Crystal record: BaCd2AuZn (I4mm)

This crystal was derived from BaMg2AuZn (I4mm) by replacing Mg by Cd.

r2SCAN: meta-GGA DFT (our DFT code), gave the structure
PBEsol: plane-wave DFT (our DFT code), relaxed for itself

Computing times, on virtual CPUs of a shared AMD EPYC server
Method | k-points | One run
r2SCAN (our DFT code) | 8×8×8 | 63 s on 1 CPU
PBEsol (our DFT code) | 8×8×8 | 41 s on 1 CPU
MS-B86bl (VASP) | 8×8×8 | not given
r2SCAN+rVV10 (VASP) | 8×8×8 | not given
HSE06 (our DFT code) | 7×7×7 | 59 s on 6 CPUs
HISS (our DFT code) | 7×7×7 | 74 s on 6 CPUs
One run is the wall time to compute the 5-atom cell from scratch, at fixed geometry with those k-points, plus any analysis of its bands, orbitals and charges, which differs between methods.

The plasma energy is the unscreened one, from the bands' slopes on the Fermi surface, which was sampled on a fine grid of its own, and not on the k-mesh. It is not the plasmon's energy, which is shifted by transitions between bands. Among metals that have been measured, Drude fits to optical data mostly come within 10% of such values for simple and noble metals. They are up to about 40% lower for transition metals and their compounds, and lower still for strongly correlated ones. The mean over directions is a root mean square. Spin-orbit coupling can matter with Au: in tests on metals with 5d elements, it lowered the plasma energy by 5% typically and 17% at most. The resistivity is only the part that phonons cause in a perfect, ordered crystal, by the Boltzmann equation with harmonic phonons and no thermal expansion. In tests, half of 74 compounds measured 1.1 to 2 times r2SCAN's value, or 1.2 to 2.1 times PBEsol's, in part from their defects. A quarter measured more, carbides often several times as much, and a few about a third less than was computed. Spin-orbit coupling is left out, and can matter with Au: in tests with Ta, W, Re, Ir and Pt, leaving it out put the resistivity 4 to 36% low. The mean over directions is the inverse of the mean conductivity, and is near a polycrystal's value.

The crystal is tetragonal (I4mm). Its primitive cell in JSON:
{"lattice_angstrom": [[-4.5819, 0.0, 0.0], [0.0, 4.5819, 0.0], [2.291, -2.291, -6.0023]], "species": ["Cd", "Cd", "Zn", "Ba", "Au"], "fractional": [[0.7464, 0.2464, 0.4929], [0.2464, 0.7464, 0.4929], [0.6142, 0.6142, 0.2284], [0.9967, 0.9967, 0.9935], [0.3952, 0.3952, 0.7904]]}

Property | r2SCAN | PBEsol
Formation energy (eV/atom) | −0.424 | −0.370
Volume per atom (Å³) | 25.20 | 24.23
Resistivity from phonons at 300 K (mean over directions), in μΩ cm | 29.5 | 25.2
Drude plasma energy (mean over directions), in eV | 5.11 | 5.20

It has no band gap in r2SCAN. It has none in HSE06 or HISS either. Local-orbital PBEsol in the program CP2K has no result, as it failed a test of convergence.

At 0 K, r2SCAN finds no imaginary vibration in a supercell of 135 atoms.